Relaxed structures: CaWO4

The amount of Pb in CaWO4 was varied, by putting it in place of one Ca atom in cells of 48 and 24 atoms. In each cell the atoms and the lattice relaxed.

Pb substituting for Ca in CaWO4 (I41/a), 12.5% Pb, relaxed in HSE06:
{"group": "I-4", "cell": {"a": 7.487, "c": 23.0}, "sites": [["Ca", "2a", 0, 0, 0], ["Ca", "2c", 0, 0.5, 0.25], ["Ca", "2d", 0, 0.5, 0.75], ["Ca", "8g", 0.2492, 0.7505, 0.126], ["O", "8g", 0.0421, 0.1953, 0.7925], ["O", "8g", 0.0427, 0.1938, 0.2924], ["O", "8g", 0.0503, 0.6883, 0.5446], ["O", "8g", 0.0505, 0.2931, 0.17], ["O", "8g", 0.0523, 0.6944, 0.0408], ["O", "8g", 0.0544, 0.2967, 0.6688], ["O", "8g", 0.0577, 0.8008, 0.9153], ["O", "8g", 0.0589, 0.7864, 0.4139], ["Pb", "2b", 0, 0, 0.5], ["W", "4e", 0, 0, 0.2497], ["W", "4f", 0, 0.5, 0.5005], ["W", "8g", 0.2467, 0.247, 0.1285]]}

Pb substituting for Ca in CaWO4 (I41/a), 12.5% Pb, relaxed in PBEsol:
{"group": "I-4", "cell": {"a": 7.43, "c": 22.684}, "sites": [["Ca", "2a", 0, 0, 0], ["Ca", "2c", 0, 0.5, 0.25], ["Ca", "2d", 0, 0.5, 0.75], ["Ca", "8g", 0.2492, 0.7508, 0.1258], ["O", "8g", 0.0383, 0.1993, 0.7935], ["O", "8g", 0.039, 0.197, 0.2934], ["O", "8g", 0.0462, 0.2903, 0.1712], ["O", "8g", 0.0485, 0.6905, 0.5453], ["O", "8g", 0.0498, 0.2942, 0.6695], ["O", "8g", 0.0517, 0.6989, 0.0419], ["O", "8g", 0.0545, 0.7993, 0.9159], ["O", "8g", 0.0568, 0.7821, 0.4149], ["Pb", "2b", 0, 0, 0.5], ["W", "4e", 0, 0, 0.2497], ["W", "4f", 0, 0.5, 0.0003], ["W", "8g", 0.2464, 0.2464, 0.129]]}

Pb substituting for Ca in CaWO4 (I41/a), 12.5% Pb, relaxed in r2SCAN:
{"group": "I-4", "cell": {"a": 7.458, "c": 22.861}, "sites": [["Ca", "2a", 0, 0, 0], ["Ca", "2c", 0, 0.5, 0.25], ["Ca", "2d", 0, 0.5, 0.75], ["Ca", "8g", 0.2491, 0.7507, 0.1259], ["O", "8g", 0.0405, 0.1975, 0.7928], ["O", "8g", 0.0411, 0.196, 0.2929], ["O", "8g", 0.0484, 0.2915, 0.1705], ["O", "8g", 0.0486, 0.6895, 0.5451], ["O", "8g", 0.0515, 0.6971, 0.0413], ["O", "8g", 0.052, 0.2951, 0.6691], ["O", "8g", 0.0554, 0.8, 0.9157], ["O", "8g", 0.0571, 0.7839, 0.4146], ["Pb", "2b", 0, 0, 0.5], ["W", "4e", 0, 0, 0.2498], ["W", "4f", 0, 0.5, 0.5002], ["W", "8g", 0.2466, 0.2468, 0.1284]]}

Pb substituting for Ca in CaWO4 (I41/a), 25% Pb, relaxed in HSE06:
24
Lattice="-3.7655 5.7894 0.0472 -3.7655 -5.7894 0.0472 0.1036 0 7.5431" pbc="T T T"
O -2.449 -0.455 0.574
O -3.236 2.396 0.621
Ca -4.694 -4.334 1.002
W -4.694 1.442 1.002
O -2.386 -3.394 1.336
O -6.939 -0.455 1.43
O -4.33 0.42 2.412
O -5.112 -2.413 2.501
W -2.795 4.344 2.812
Ca -2.784 -1.447 2.852
O -4.257 3.382 3.135
O -1.282 0.502 3.273
O -6.253 -0.515 4.344
O -3.237 -3.32 4.382
W -4.642 -4.337 4.773
Pb -4.642 1.44 4.773
O -2.282 2.469 5.118
O -3.032 -0.515 5.203
O -0.471 0.502 6.18
O -5.028 3.382 6.412
Ca -2.735 4.342 6.648
W -2.723 -1.445 6.688
O -4.172 -2.413 7.046
O -4.955 0.42 7.135

Pb substituting for Ca in CaWO4 (I41/a), 25% Pb, relaxed in PBEsol:
24
Lattice="-3.7383 5.704 0.0473 -3.7383 -5.704 0.0473 0.102 0 7.4854" pbc="T T T"
O -2.441 -0.429 0.599
O -3.176 2.39 0.632
Ca -4.66 -4.27 0.995
W -4.66 1.443 0.995
O -2.406 -3.314 1.31
O -6.879 -0.429 1.39
O -4.323 0.398 2.41
O -5.043 -2.39 2.497
Ca -2.768 -1.425 2.828
W -2.775 4.278 2.784
O -4.249 3.299 3.079
O -1.262 0.468 3.214
O -6.243 -0.487 4.334
O -3.196 -3.255 4.368
Pb -4.609 1.418 4.737
W -0.871 1.414 4.69
O -2.976 -0.487 5.141
O -2.284 2.449 5.059
O -0.479 0.468 6.166
O -4.969 3.299 6.396
Ca -6.45 -1.425 6.647
W -2.705 -1.426 6.644
O -4.175 -2.39 6.978
O -4.895 0.398 7.065

Pb substituting for Ca in CaWO4 (I41/a), 25% Pb, relaxed in r2SCAN:
24
Lattice="-3.7479 5.7503 0.0441 -3.7479 -5.7503 0.0441 0.1091 0 7.5194" pbc="T T T"
O -2.444 -0.441 0.589
O -3.2 2.392 0.623
Ca -4.671 -4.304 0.995
W -4.671 1.436 0.995
O -2.394 -3.359 1.323
O -6.898 -0.441 1.401
O -4.325 0.404 2.413
O -5.067 -2.401 2.496
Ca -2.77 -1.438 2.84
W -2.779 4.32 2.798
O -4.246 3.345 3.105
O -1.266 0.485 3.239
O -6.242 -0.498 4.342
O -3.209 -3.289 4.376
W -0.869 1.43 4.711
Pb -4.617 1.432 4.755
O -2.277 2.462 5.089
O -2.992 -0.498 5.167
O -0.471 0.485 6.182
O -4.987 3.345 6.405
Ca -2.715 4.312 6.626
W -2.707 -1.43 6.668
O -4.166 -2.401 7.013
O -4.909 0.404 7.096
